Computed properties of HfTi7S8 (P-6m2)

HfTi7S8 was built from TiS (P-6m2) by replacing 12.5% of the Ti by Hf in an ordered pattern.

VASP relaxed the cell in r2SCAN, with PBE PAW potentials (S, Ti_sv, Hf_pv), a 450 eV cutoff, Gaussian smearing of 0.1 eV. A copy was also relaxed with PBEsol (VASP) and the machine-learned potential PET-OMAD-S.

Computing times, on virtual CPUs of a shared Intel Xeon server
Method | k-points | One run
r2SCAN (VASP) | 5×5×5 | not given
r2SCAN (GPAW) | 5×5×5 | 3.7 min on 8 CPUs
PBEsol (VASP) | 5×5×5 | not given
v2-sregTM (VASP) | 5×5×5 | not given
PET-OMAD-S | n/a | under 1 s on 1 CPU
One run is the wall time to compute the 16-atom cell from scratch, at fixed geometry with those k-points, plus any analysis of its bands, orbitals and charges, which differs between methods.

The formation energy's elemental references include the S8 molecule. The density of states is a broadened average over interpolated bands, and can be 20% or more from the value at the Fermi level itself.

Property | r2SCAN | PBEsol | PET-OMAD-S
Formation energy (eV/atom) | −1.661 | −1.636 | −1.650
Volume per atom (Å³) | 15.18 | 14.65 | 14.64
Bulk modulus (GPa) | n/a | n/a | 142
Density of states within 0.4 eV of E_F (states/eV per atom) | 0.24 | 0.30 | n/a

It has no band gap in r2SCAN, and the states at the Fermi level are mainly Ti d.

At 0 K, PET-OMAD-S finds no imaginary vibration at the zone centre. Its r2SCAN energy of mixing from TiS and HfS in the P-6m2 structure is +4 meV/atom.

The crystal is hexagonal (P-6m2). Its primitive cell in fractional coordinates:
a, b, c = 6.487, 6.575, 6.575 Å; α, β, γ = 120°, 90°, 90°
S 0.2537 0.1689 0.3379
S 0.2537 0.1689 0.8311
S 0.2505 0.6667 0.3333
S 0.2537 0.6621 0.8311
S 0.7463 0.1689 0.3379
S 0.7463 0.1689 0.8311
S 0.7495 0.6667 0.3333
S 0.7463 0.6621 0.8311
Hf 0 0 0
Ti 0 0.9985 0.4992
Ti 0 0.5008 0.0015
Ti 0 0.5008 0.4992
Ti 0.5 0 0
Ti 0.5 0.9985 0.4992
Ti 0.5 0.5008 0.0015
Ti 0.5 0.5008 0.4992